Trigonal SrCaBr2 from first principles

SrCaBr2 was derived from SrCaF2 (R-3m) by replacing F by Br.

We optimised the atoms and lattice with plane-wave r2SCAN in our DFT code, keeping the symmetry. For comparison we relaxed it with the hybrid HSE06 (our DFT code), PBEsol (our DFT code) and the machine-learned potential PET-MAD-S 1.6.

Computing times, on virtual CPUs of a shared AMD EPYC server
Method | k-points | One run
r2SCAN (our DFT code) | 9×9×9 | 37 s on 1 CPU
r2SCAN (GPAW) | 9×9×9 | not given
PBEsol (our DFT code) | 9×9×9 | 29 s on 1 CPU
rSCAN (GPAW) | 9×9×9 | not given
HSE06 (our DFT code) | 7×7×7 | 37 s on 4 CPUs
PET-MAD-S 1.6 | n/a | under 1 s on 1 CPU
One run is the wall time to compute the 4-atom cell from scratch, at fixed geometry with those k-points, plus any analysis of its bands, orbitals and charges, which differs between methods.

The cell's proportions changed by 51% as it relaxed. The formation energy's elemental references include the Br2 molecule. The Fermi velocity is from interpolated bands, which at times puts it 10 to 20% too low. HSE06 tends to make a metal's bands too wide and its moments too large, so a GGA is often nearer to measurement. The density of states is a broadened average over interpolated bands, and can be 20% or more from the value at the Fermi level itself.

The crystal is trigonal (R-3m). Its primitive cell in POSCAR format:
SrCaBr2
1.0
2.1903 3.7937 0
-2.1903 3.7937 0
0 -2.5291 9.7777
Br Ca Sr
2 1 1
Direct
0.391 0.391 0.1731
0.609 0.609 0.8269
0.5 0.5 0.5
0 0 0

Property | r2SCAN | HSE06 | PBEsol | PET-MAD-S 1.6
Formation energy (eV/atom) | −1.662 | −1.544 | −1.490 | −1.692
Volume per atom (Å³) | 40.62 | 43.92 | 37.71 | 40.57
Bulk modulus (GPa) | n/a | 7 | 14 | 15
Density of states at E_F (states/eV per atom) | 0.56 | 0.40 | 0.60 | n/a
Shear modulus (GPa) | n/a | 4 | 5 | 7
Debye temperature from elasticity (K) | n/a | 112 | 128 | 149
Highest phonon at Γ (cm⁻¹) | 153 | 149 | 161 | 143
Mean Fermi velocity (10⁵ m/s) | 3.2 | 3.7 | 3.3 | n/a

It has no band gap in r2SCAN. It has none in HSE06 either. Local-orbital LDA in the program SIESTA disagrees on the volume per atom, giving 34.23 Å³.

At 0 K, r2SCAN finds no imaginary vibration at the zone centre, though local-orbital LDA in the program SIESTA finds almost no stiffness against one strain.